Relaxed structures: Zn5S2SeTe2

In Zn5S2SeTe2, every Zn atom was replaced by Mg or Cd. Each began in the structure of Zn5S2SeTe2, and the atoms and the lattice relaxed within its symmetry.

Zn5S2SeTe2 (I-4m2), relaxed in LDA (SIESTA):
{"group": "I-4m2", "cell": {"a": 3.998, "c": 27.797}, "sites": [["S", "4f", 0, 0.5, 0.6582], ["Se", "2c", 0, 0.5, 0.25], ["Te", "4f", 0, 0.5, 0.0573], ["Zn", "2b", 0, 0, 0.5], ["Zn", "4e", 0, 0, 0.1151], ["Zn", "4e", 0, 0, 0.299]]}

Cd5S2SeTe2 (I-4m2), relaxed in LDA (SIESTA):
{"group": "I-4m2", "cell": {"a": 4.303, "c": 29.747}, "sites": [["Cd", "2b", 0, 0, 0.5], ["Cd", "4e", 0, 0, 0.1139], ["Cd", "4e", 0, 0, 0.2988], ["S", "4f", 0, 0.5, 0.6577], ["Se", "2c", 0, 0.5, 0.25], ["Te", "4f", 0, 0.5, 0.0569]]}
